Computed properties of MgGe3Zn2O6 (P4mm)

This crystal was modelled from CdSn3Zn2O6 (P4mm; itself made from SnO by substitution) by replacing Cd by Mg, then replacing Sn by Ge.

How was it computed?
Structure relaxed by r2SCAN+rVV10 in the program VASP. Relaxed separately: rev-vdW-DF2 (VASP).

Computing times, on virtual CPUs of a shared Intel Xeon server
Method | k-points | One run
r2SCAN+rVV10 (VASP) | 8×8×2 | 3.9 min on 6 CPUs
rev-vdW-DF2 (VASP) | 8×8×2 | 2.4 min on 4 CPUs
HSE06 (VASP) | 4×4×1 | 6.4 min on 2 CPUs
One run is the wall time to compute the 12-atom cell from scratch, at fixed geometry with those k-points, plus any analysis of its bands, orbitals and charges, which differs between methods.

A machine-learned potential finds that this structure, once disturbed, distorts and gains at least 159 meV per atom. The density of states is a broadened average over interpolated bands, and can be 20% or more from the value at the Fermi level itself.

Where are the atoms?
The crystal is tetragonal (P4mm). Its primitive cell in fractional coordinates:
a, b, c = 3.788, 3.788, 12.264 Å; α, β, γ = 90°, 90°, 90°
O 0.5 0 0.006
O 0 0.5 0.006
O 0.5 0 0.3314
O 0 0.5 0.3314
O 0.5 0 0.6658
O 0 0.5 0.6658
Zn 0 0 0.3773
Zn 0.5 0.5 0.0482
Mg 0 0 0.9768
Ge 0.5 0.5 0.2592
Ge 0.5 0.5 0.5891
Ge 0 0 0.7429

What does the calculation predict?
Formation energy (eV/atom): r2SCAN+rVV10 gives −1.370, rev-vdW-DF2 gives −1.373
Volume per atom (Å³): r2SCAN+rVV10 gives 14.66, rev-vdW-DF2 gives 15.20
Density of states within 0.4 eV of E_F (states/eV per atom): r2SCAN+rVV10 gives 0.08, rev-vdW-DF2 gives 0.07

It has no band gap in r2SCAN+rVV10, and the states at the Fermi level are mainly O p and Zn d.